Cubic TaTiSi from first principles

This crystal was derived from TaNiSi (F-43m; itself made from CoSi2 by substitution) by replacing Ni by Ti.

How was it computed?
We optimised the atoms and lattice with plane-wave PBEsol in VASP, keeping the symmetry. For comparison we relaxed it with the machine-learned potential MACE-MPA-0 and MS2 (GPAW).

Computing times, on virtual CPUs of a shared server
Method | k-points | One run
PBEsol (VASP) | 12×12×12 | not given
MS2 (GPAW) | 12×12×12 | 73 s on 6 CPUs
MACE-MPA-0 | n/a | 1.6 s on 1 CPU
One run is the wall time to compute the 3-atom cell from scratch, at fixed geometry with those k-points, plus any analysis of its bands, orbitals and charges, which differs between methods.

A machine-learned potential finds that this structure, once disturbed, distorts and gains at least 1071 meV per atom. The density of states is a broadened average over interpolated bands, and can be 20% or more from the value at the Fermi level itself. Bulk TaTiSi was computed with parallel spins. At its relaxed geometry under PBEsol, the lower of two antiparallel starts ends about 70 meV per magnetic atom higher, and no other order was tried.

Where are the atoms?
data_TaTiSi
_symmetry_space_group_name_H-M 'F-43m'
_symmetry_Int_Tables_number 216
_cell_length_a 6.082
_cell_length_b 6.082
_cell_length_c 6.082
_cell_angle_alpha 90
_cell_angle_beta 90
_cell_angle_gamma 90
loop_
_atom_site_label
_atom_site_fract_x
_atom_site_fract_y
_atom_site_fract_z
Si1 0.25 0.25 0.75
Ti1 0 0 0
Ta1 0.25 0.25 0.25

What is known of its stability?
At 0 K, PBEsol finds it unstable against strain, though PBEsol in the program GPAW finds no imaginary vibration at the zone centre. In PBEsol it is unstable against its elements.

What does the calculation predict?
Property | Method and value
Formation energy (eV/atom) | PBEsol gives 0.665, MACE-MPA-0 gives 0.529
Spin moment per atom (μB) | PBEsol gives 0.79, MS2 gives 0.85
Volume per atom (Å³) | PBEsol gives 18.75, MACE-MPA-0 gives 18.35, MS2 gives 19.07
Density of states at E_F (states/eV per atom) | PBEsol gives 1.09, MS2 gives 0.91

It has no band gap in PBEsol, and the states at the Fermi level are mainly Ti d and Ta d. All-electron LDA (VWN) in the program FLEUR disagrees on the density of states at E_F, giving 1.53 states/eV per atom.